Computed properties of Cs2AuAsCl6 (P4/mmm)

This crystal was modelled from Cs2AuSbI6 (P4/mmm; itself made from CsPbI3 by substitution) by replacing I by Cl, then replacing Sb by As.

Method
The geometry is from PBEsol (420 eV cutoff) under symmetry constraints. Values from the machine-learned potential PET-MAD-S 1.6 follow a separate relaxation.

Computing times, on virtual CPUs of a shared Intel Xeon (Granite Rapids) server
Method | k-points | One run
PBEsol | 6×6×3 | 89 s on 1 CPU
PET-MAD-S 1.6 | n/a | under 1 s on 1 CPU
One run is the wall time to compute the 10-atom cell from scratch, at fixed geometry with those k-points, plus any analysis of its bands, orbitals and charges, which differs between methods.

A machine-learned potential finds that this structure, once disturbed, distorts and gains at least 62 meV per atom. The density of states is a broadened average over interpolated bands, and can be 20% or more from the value at the Fermi level itself. In a related crystal, the density of states at E_F still moved on a denser k-mesh. A review of the runs doubts the density of states from PBEsol, as the k-mesh, or the interpolation on it, may be too coarse.

Properties
Formation energy (eV/atom): PBEsol gives −1.160, PET-MAD-S 1.6 gives −1.295
Volume per atom (Å³): PBEsol gives 27.62, PET-MAD-S 1.6 gives 28.96
Bulk modulus (GPa): PET-MAD-S 1.6 gives 27
Density of states at E_F (states/eV per atom): PBEsol gives 0.12

It has no band gap in PBEsol, and the states at the Fermi level are mainly As p and Cl p.

Stability
At 0 K, PET-MAD-S 1.6 finds it unstable, with imaginary vibration at the zone centre (down to 116i cm⁻¹).

Structure
Tetragonal, P4/mmm (No. 123), with a = 5.036 Å, c = 10.892 Å
As 1b (0, 0, 1/2)
Cl 2f (0, 1/2, 0), 2g (0, 0, 0.2733), 2e (0, 1/2, 1/2)
Cs 2h (1/2, 1/2, 0.2370)
Au 1a (0, 0, 0)